Crystal record: Ni3SSe2 (Cmcm)

This crystal was derived from Cu3SSe2 (Cmcm; itself made from CuSe by substitution) by replacing Cu by Ni.

Method
The geometry is from PBE (420 eV cutoff) under symmetry constraints. Values from the machine-learned potential MACE-MPA-0 and r2SCAN follow a separate relaxation.

Computing times, on virtual CPUs of a shared Intel Xeon (Granite Rapids) server
Method | k-points | One run
PBE | 9×9×2 | 1.7 min on 2 CPUs
r2SCAN | 9×9×2 | 1.8 min on 2 CPUs
HSE06 | 5×5×1 | 2.8 min on 4 CPUs
MACE-MPA-0 | n/a | under 1 s on 1 CPU
One run is the wall time to compute the 12-atom cell from scratch, at fixed geometry with those k-points, plus any analysis of its bands, orbitals and charges, which differs between methods.

A machine-learned potential finds that this structure, once disturbed, distorts and gains at least 66 meV per atom. The density of states is a broadened average over interpolated bands, and can be 20% or more from the value at the Fermi level itself. The properties listed below are for a state with no moment on Ni. The formation energy's elemental references include the S8 molecule.

Structure
The crystal is orthorhombic (Cmcm). Its primitive cell in extended XYZ format, in Å:
12
Lattice="1.8666 -3.2816 0 1.8666 3.2816 0 0 0 17.0898" pbc="T T T"
S 1.867 -1.631 12.817
S 1.867 1.631 4.272
Ni 1.867 1.055 2.146
Ni 1.867 -1.055 14.944
Ni 1.867 -1.055 10.691
Ni 1.867 1.055 6.399
Ni 1.867 0.551 12.817
Ni 1.867 -0.551 4.272
Se 1.867 -3.245 9.831
Se 1.867 3.245 1.286
Se 1.867 -3.245 15.804
Se 1.867 3.245 7.259

Stability
At 0 K, PBE finds it unstable, with imaginary vibration at the zone centre (down to 93i cm⁻¹).

Properties
Property | PBE | MACE-MPA-0 | r2SCAN
Formation energy (eV/atom) | −0.173 | −0.242 | −0.198
Volume per atom (Å³) | 17.45 | 17.04 | 16.95
Density of states within 0.4 eV of E_F (states/eV per atom) | 1.05 | n/a | 1.00
Highest phonon at Γ (cm⁻¹) | 351 | 327 | n/a

It has no band gap in PBE, and the states at the Fermi level are mainly Ni d.